Relaxed structures: Si4C3Ge

In Si4C3Ge, every Si atom was replaced by Sn or Pb. Each began in the structure of Si4C3Ge, and the atoms and the lattice relaxed within its symmetry.

Si4C3Ge (P3m1), unstable to distortion according to a learned potential, relaxed in rev-vdW-DF2 (VASP):
{"group": "P3m1", "cell": {"a": 3.046, "c": 13.367}, "sites": [["C", "1a", 0, 0, 0.4993], ["C", "1b", "1/3", "2/3", 0.309], ["C", "1c", "2/3", "1/3", 0.6889], ["Ge", "1a", 0, 0, 0.0722], ["Si", "1a", 0, 0, 0.2601], ["Si", "1a", 0, 0, 0.6407], ["Si", "1b", "1/3", "2/3", 0.4509], ["Si", "1c", "2/3", "1/3", 0.8308]]}
